Trigonal Sn6PbSi3 from first principles

This crystal was built from Sn6GeSi3 (R3m; itself made from Sn by substitution) by replacing Ge by Pb.

The geometry is from PBEsol (our DFT code, 420 eV cutoff) under symmetry constraints. Values from the hybrid HSE06 (our DFT code) and the machine-learned potential PET-OMAD-S follow a separate relaxation.

Computing times, on virtual CPUs of a shared AMD EPYC server
Method | k-points | One run
PBEsol (our DFT code) | 8×8×8 | 2.4 min on 1 CPU
OFR2 (VASP) | 8×8×8 | not given
r2SCAN (our DFT code) | 8×8×8 | 1.8 min on 1 CPU
HSE12 (our DFT code) | 8×8×8 | 1.9 min on 16 CPUs
HSE06 (our DFT code) | 8×8×8 | 95 s on 16 CPUs
PET-OMAD-S | n/a | under 1 s on 1 CPU
One run is the wall time to compute the 10-atom cell from scratch, at fixed geometry with those k-points, plus any analysis of its bands, orbitals and charges, which differs between methods.

A machine-learned potential finds that this structure, once disturbed, distorts and gains at least 5 meV per atom. HSE06 tends to make a metal's bands too wide and its moments too large, so a GGA is often nearer to measurement. The density of states is a broadened average over interpolated bands, and can be 20% or more from the value at the Fermi level itself.

data_Sn6PbSi3
_symmetry_space_group_name_H-M 'R3m'
_symmetry_Int_Tables_number 160
_cell_length_a 4.395
_cell_length_b 4.395
_cell_length_c 54.81
_cell_angle_alpha 90
_cell_angle_beta 90
_cell_angle_gamma 120
loop_
_atom_site_label
_atom_site_fract_x
_atom_site_fract_y
_atom_site_fract_z
Si1 0 0 0.2927
Si2 0 0 0.9499
Si3 0 0 0.5542
Pb1 0 0 0.3415
Sn1 0 0 0.9021
Sn2 0 0 0.5069
Sn3 0 0 0.1536
Sn4 0 0 0.1024
Sn5 0 0 0.7489
Sn6 0 0 0.6978

Formation energy (eV/atom): PBEsol gives 0.215, HSE06 gives 0.232, PET-OMAD-S gives 0.199
Volume per atom (Å³): PBEsol gives 30.56, HSE06 gives 30.81, PET-OMAD-S gives 30.42
Bulk modulus (GPa): PET-OMAD-S gives 45
Density of states at E_F (states/eV per atom): PBEsol gives 0.18, HSE06 gives 0.08
Shear modulus (GPa): PET-OMAD-S gives 17
Debye temperature from elasticity (K): PET-OMAD-S gives 189

It has no band gap in PBEsol, and the states at the Fermi level are mainly Si p and Sn p. It has none in HSE12 or HSE06 either.

At 0 K, PBEsol finds no imaginary vibration at the zone centre, though PET-OMAD-S finds a vibration that is very soft or unstable. In PBEsol it is unstable against its elements.